Hexagonal Nd2NiAs2 from first principles

The starting structure is that of Tb2NiAs2 (P63mc), with Tb replaced by Nd.

VASP relaxed the atoms and the lattice in PBE, with PBE PAW potentials (Ni_pv, As, Nd_3), a 520 eV cutoff, Gaussian smearing of 0.1 eV and 7×7×2 k-points along the computed cell's own vectors. The spins are collinear and spin–orbit coupling is left out, so no moment has an orbital part. An atom's moment is the part within a sphere round it, so the atoms' moments needn't add up to the cell's.

Computing times, on virtual CPUs of a shared Intel Xeon server
Method | k-points | Work | Runs | Total CPU time
PBE (VASP) | 7×7×2 | 1 cell of 10 atoms, relaxed | 6 | 5.1 h
A total includes any relaxation, mostly from another method's geometry, and further runs for band edges, spin states, other properties or references, whose cells and meshes can differ.

The 4f electrons of Nd are frozen in the core, as in Nd³⁺, so no computed moment includes theirs. By Hund's rules the free ion has 3.27 μB, from spin and orbit together, and a crystal's field can lower that. The PBE formation energy is against the pure elements, each relaxed by the same method, and has no fitted corrections. In a test on known compounds, such values lay typically 0.05 eV per atom from measured enthalpies, and over 0.18 in one case of ten. It doesn't show whether the crystal is stable against other compounds.

The crystal is hexagonal, P63/mmc (No. 194), with a = 4.187 Å, c = 15.007 Å. These and the sites are of the conventional cell, and the computed one has 10 atoms.

Element | Site | Position | Spin moment in PBE, without the 4f electrons of Nd (μB)
Ni | 2b | 0, 0, 1/4 | 0.00
As | 2c | 1/3, 2/3, 1/4 | 0.00
As | 2a | 0, 0, 0 | 0.00
Nd | 4f | 2/3, 1/3, 0.1171 | 0.00

Property | Method and value
Net spin moment of the 10-atom cell, without the 4f electrons of Nd | PBE gives 0.00 μB
Formation energy | PBE gives −1.216 eV/atom
Volume | PBE gives 22.78 Å³ per atom

In PBE the state given has no atom with a moment of 0.1 μB or more, and no gap or one of under 0.1 eV. Its spins started with sizes of 1.5 μB on Ni. The crystal was first relaxed from a start with parallel spins, and two other patterns of signs were then tried at that geometry. Both ended with much the same moments as the first. An order that wasn't tried may lie lower. The relaxation kept the symmetry of the atoms and their starting spins. Any distortions of under 0.02 Å were then averaged out. The crystal started in the space group P63mc and ended in P63/mmc.